Relaxed structures: LaRu2Ga2

In LaRu2Ga2, one Ru atom in 10 was replaced by Pd, Pt or Au. All runs used one cell of 25 atoms, in which the atoms and the lattice relaxed.

LaRu2Ga2 (I4/mmm), relaxed in PBEsol:
{"group": "I4/mmm", "cell": {"a": 4.396, "c": 9.478}, "sites": [["Ga", "4e", 0, 0, 0.3653], ["La", "2a", 0, 0, 0], ["Ru", "4d", 0, 0.5, 0.25]]}

LaRu2Ga2 (I4/mmm), relaxed in r2SCAN+D3(BJ)-ATM:
{"group": "I4/mmm", "cell": {"a": 4.462, "c": 9.36}, "sites": [["Ga", "4e", 0, 0, 0.3607], ["La", "2a", 0, 0, 0], ["Ru", "4d", 0, 0.5, 0.25]]}

LaRu2Ga2 (I4/mmm), relaxed in HSE06:
{"group": "I4/mmm", "cell": {"a": 4.526, "c": 9.237}, "sites": [["Ga", "4e", 0, 0, 0.3526], ["La", "2a", 0, 0, 0], ["Ru", "4d", 0, 0.5, 0.25]]}

LaRu2Ga2 (I4/mmm), relaxed in HISS:
{"group": "I4/mmm", "cell": {"a": 4.529, "c": 9.189}, "sites": [["Ga", "4e", 0, 0, 0.3498], ["La", "2a", 0, 0, 0], ["Ru", "4d", 0, 0.5, 0.25]]}

Pd substituting for Ru in LaRu2Ga2 (I4/mmm), 1 in 10, relaxed in r2SCAN:
{"group": "I-4", "cell": {"a": 9.938, "c": 9.544}, "sites": [["Ga", "4f", 0, 0.5, 0.1118], ["Ga", "8g", 0.1, 0.1996, 0.6133], ["Ga", "8g", 0.102, 0.2041, 0.8857], ["La", "2d", 0, 0.5, 0.75], ["La", "8g", 0.1008, 0.2032, 0.2544], ["Pd", "2a", 0, 0, 0], ["Ru", "2b", 0, 0, 0.5], ["Ru", "8g", 0.0987, 0.6999, 0.4988], ["Ru", "8g", 0.0997, 0.7029, 0.9988]]}

Pd substituting for Ru in LaRu2Ga2 (I4/mmm), 1 in 10, relaxed in PBEsol:
{"group": "I-4", "cell": {"a": 9.82, "c": 9.52}, "sites": [["Ga", "4f", 0, 0.5, 0.1151], ["Ga", "8g", 0.0998, 0.1996, 0.6163], ["Ga", "8g", 0.1019, 0.2032, 0.8832], ["La", "2d", 0, 0.5, 0.75], ["La", "8g", 0.1008, 0.2032, 0.2547], ["Pd", "2a", 0, 0, 0], ["Ru", "2b", 0, 0, 0.5], ["Ru", "8g", 0.0992, 0.7, 0.4988], ["Ru", "8g", 0.0997, 0.7022, 0.9984]]}

Pd substituting for Ru in LaRu2Ga2 (I4/mmm), 1 in 10, relaxed in r2SCAN+D3(BJ)-ATM:
{"group": "I-4", "cell": {"a": 9.917, "c": 9.482}, "sites": [["Ga", "4f", 0, 0.5, 0.1123], ["Ga", "8g", 0.1, 0.1996, 0.6136], ["Ga", "8g", 0.1021, 0.2041, 0.8853], ["La", "2d", 0, 0.5, 0.75], ["La", "8g", 0.1009, 0.2032, 0.2542], ["Pd", "2a", 0, 0, 0], ["Ru", "2b", 0, 0, 0.5], ["Ru", "8g", 0.0988, 0.6998, 0.4987], ["Ru", "8g", 0.0996, 0.7029, 0.9987]]}

Pd substituting for Ru in LaRu2Ga2 (I4/mmm), 1 in 10, relaxed in HSE06:
{"group": "I-4", "cell": {"a": 10.025, "c": 9.39}, "sites": [["Ga", "4f", 0, 0.5, 0.1058], ["Ga", "8g", 0.0991, 0.2004, 0.608], ["Ga", "8g", 0.1015, 0.2056, 0.8902], ["La", "2d", 0, 0.5, 0.75], ["La", "8g", 0.1009, 0.2034, 0.2546], ["Pd", "2a", 0, 0, 0], ["Ru", "2b", 0, 0, 0.5], ["Ru", "8g", 0.0991, 0.6999, 0.4968], ["Ru", "8g", 0.0998, 0.7033, 0.0005]]}

Pt substituting for Ru in LaRu2Ga2 (I4/mmm), 1 in 10, relaxed in r2SCAN:
{"group": "I-4", "cell": {"a": 9.929, "c": 9.557}, "sites": [["Ga", "4f", 0, 0.5, 0.1119], ["Ga", "8g", 0.1002, 0.2003, 0.6127], ["Ga", "8g", 0.1018, 0.2042, 0.8843], ["La", "2d", 0, 0.5, 0.75], ["La", "8g", 0.1005, 0.2025, 0.2537], ["Pt", "2a", 0, 0, 0], ["Ru", "2b", 0, 0, 0.5], ["Ru", "8g", 0.099, 0.6996, 0.4988], ["Ru", "8g", 0.0993, 0.7032, 0.9997]]}

Pt substituting for Ru in LaRu2Ga2 (I4/mmm), 1 in 10, relaxed in PBEsol:
{"group": "I-4", "cell": {"a": 9.807, "c": 9.546}, "sites": [["Ga", "4f", 0, 0.5, 0.1154], ["Ga", "8g", 0.1002, 0.2003, 0.6155], ["Ga", "8g", 0.1019, 0.2036, 0.8814], ["La", "2d", 0, 0.5, 0.75], ["La", "8g", 0.1005, 0.2023, 0.254], ["Pt", "2a", 0, 0, 0], ["Ru", "2b", 0, 0, 0.5], ["Ru", "8g", 0.0992, 0.7028, 0.9995], ["Ru", "8g", 0.0993, 0.6996, 0.4991]]}

Pt substituting for Ru in LaRu2Ga2 (I4/mmm), 1 in 10, relaxed in r2SCAN+D3(BJ)-ATM:
{"group": "I-4", "cell": {"a": 9.905, "c": 9.5}, "sites": [["Ga", "4f", 0, 0.5, 0.1124], ["Ga", "8g", 0.1002, 0.2002, 0.613], ["Ga", "8g", 0.1019, 0.2043, 0.8839], ["La", "2d", 0, 0.5, 0.75], ["La", "8g", 0.1006, 0.2024, 0.2535], ["Pt", "2a", 0, 0, 0], ["Ru", "2b", 0, 0, 0.5], ["Ru", "8g", 0.099, 0.6996, 0.4987], ["Ru", "8g", 0.0993, 0.7033, 0.9997]]}

Pt substituting for Ru in LaRu2Ga2 (I4/mmm), 1 in 10, relaxed in HSE06:
{"group": "I-4", "cell": {"a": 10.019, "c": 9.395}, "sites": [["Ga", "4f", 0, 0.5, 0.1054], ["Ga", "8g", 0.0991, 0.2014, 0.607], ["Ga", "8g", 0.1011, 0.206, 0.8886], ["La", "2d", 0, 0.5, 0.75], ["La", "8g", 0.1004, 0.2025, 0.2535], ["Pt", "2a", 0, 0, 0], ["Ru", "2b", 0, 0, 0.5], ["Ru", "8g", 0.0994, 0.704, 0.0021], ["Ru", "8g", 0.0996, 0.6997, 0.4963]]}

Au substituting for Ru in LaRu2Ga2 (I4/mmm), 1 in 10, relaxed in r2SCAN:
{"group": "I-4", "cell": {"a": 9.928, "c": 9.621}, "sites": [["Au", "2a", 0, 0, 0], ["Ga", "4f", 0, 0.5, 0.1119], ["Ga", "8g", 0.1005, 0.2005, 0.612], ["Ga", "8g", 0.1034, 0.2086, 0.8815], ["La", "2d", 0, 0.5, 0.75], ["La", "8g", 0.1006, 0.2044, 0.2572], ["Ru", "2b", 0, 0, 0.5], ["Ru", "8g", 0.0981, 0.6994, 0.4982], ["Ru", "8g", 0.099, 0.7049, 0]]}

Au substituting for Ru in LaRu2Ga2 (I4/mmm), 1 in 10, relaxed in PBEsol:
{"group": "I-4", "cell": {"a": 9.822, "c": 9.581}, "sites": [["Au", "2a", 0, 0, 0], ["Ga", "4f", 0, 0.5, 0.1149], ["Ga", "8g", 0.1006, 0.2008, 0.6139], ["Ga", "8g", 0.1031, 0.2077, 0.8788], ["La", "2d", 0, 0.5, 0.75], ["La", "8g", 0.1005, 0.204, 0.2573], ["Ru", "2b", 0, 0, 0.5], ["Ru", "8g", 0.0986, 0.6992, 0.4985], ["Ru", "8g", 0.0987, 0.7048, 0.0002]]}

Au substituting for Ru in LaRu2Ga2 (I4/mmm), 1 in 10, relaxed in r2SCAN+D3(BJ)-ATM:
{"group": "I-4", "cell": {"a": 9.902, "c": 9.568}, "sites": [["Au", "2a", 0, 0, 0], ["Ga", "4f", 0, 0.5, 0.1126], ["Ga", "8g", 0.1005, 0.2005, 0.6125], ["Ga", "8g", 0.1034, 0.2086, 0.8808], ["La", "2d", 0, 0.5, 0.75], ["La", "8g", 0.1006, 0.2043, 0.257], ["Ru", "2b", 0, 0, 0.5], ["Ru", "8g", 0.0982, 0.6993, 0.498], ["Ru", "8g", 0.0989, 0.705, 0.0002]]}

Au substituting for Ru in LaRu2Ga2 (I4/mmm), 1 in 10, relaxed in HSE06:
{"group": "I-4", "cell": {"a": 9.997, "c": 9.486}, "sites": [["Au", "2a", 0, 0, 0], ["Ga", "4f", 0, 0.5, 0.1067], ["Ga", "8g", 0.0993, 0.2011, 0.6082], ["Ga", "8g", 0.1032, 0.2103, 0.8848], ["La", "2d", 0, 0.5, 0.75], ["La", "8g", 0.1008, 0.2049, 0.2574], ["Ru", "2b", 0, 0, 0.5], ["Ru", "8g", 0.0985, 0.6996, 0.4957], ["Ru", "8g", 0.0992, 0.7053, 0.0015]]}

Au substituting for Ru in LaRu2Ga2 (I4/mmm), 1 in 10, relaxed in HISS:
{"group": "I-4", "cell": {"a": 10.012, "c": 9.396}, "sites": [["Au", "2a", 0, 0, 0], ["Ga", "4f", 0, 0.5, 0.1043], ["Ga", "8g", 0.0992, 0.2011, 0.6065], ["Ga", "8g", 0.1034, 0.2105, 0.8863], ["La", "2d", 0, 0.5, 0.75], ["La", "8g", 0.1009, 0.205, 0.2572], ["Ru", "2b", 0, 0, 0.5], ["Ru", "8g", 0.0986, 0.6996, 0.4956], ["Ru", "8g", 0.099, 0.7054, 0.0015]]}
